Cr2W3N5 (P-6m2)

Cr2W3N5 was derived from V2W3N5 (P-6m2; itself made from WN by substitution) by replacing V by Cr.

The geometry is from PBE (VASP, 520 eV cutoff) under symmetry constraints. Values from the machine-learned potential PET-OMat-S and rSCAN (VASP) follow a separate relaxation.

Computing times, on virtual CPUs of a shared server
Method | k-points | One run
PBE (VASP) | 13×13×2 | 4.8 min on 2 CPUs
rSCAN (VASP) | 13×13×2 | 5.5 min on 8 CPUs
PET-OMat-S | n/a | under 1 s on 1 CPU
One run is the wall time to compute the 10-atom cell from scratch, at fixed geometry with those k-points, plus any analysis of its bands, orbitals and charges, which differs between methods.

The density of states is a broadened average over interpolated bands, and can be 20% or more from the value at the Fermi level itself. Bulk Cr2W3N5 was computed with parallel spins. At its relaxed geometry under PBE, one antiparallel start ends within 15 meV per magnetic atom, so the true order is left open.

data_Cr2W3N5
_symmetry_space_group_name_H-M 'P-6m2'
_symmetry_Int_Tables_number 187
_cell_length_a 2.823
_cell_length_b 2.823
_cell_length_c 13.896
_cell_angle_alpha 90
_cell_angle_beta 90
_cell_angle_gamma 120
loop_
_atom_site_label
_atom_site_fract_x
_atom_site_fract_y
_atom_site_fract_z
N1 0.6667 0.3333 0
N2 0.6667 0.3333 0.1886
N3 0.6667 0.3333 0.3916
Cr1 0 0 0.0905
W1 0 0 0.2883
W2 0 0 0.5

Property | PBE | PET-OMat-S | rSCAN
Formation energy (eV/atom) | −0.244 | −0.356 | n/a
Spin moment per atom (μB) | 0.13 | n/a | 0.33
Volume per atom (Å³) | 9.59 | 9.68 | n/a
Bulk modulus (GPa) | n/a | 232 | n/a
Density of states at E_F (states/eV per atom) | 0.67 | n/a | 0.57

It has no band gap in PBE, and the states at the Fermi level are mainly Cr d and W d. With 17×17×3 k-points in place of 13×13×2, PBE gives a spin moment per atom of 0.10 μB.

At 0 K, PET-OMat-S finds no imaginary vibration in a supercell of 40 atoms.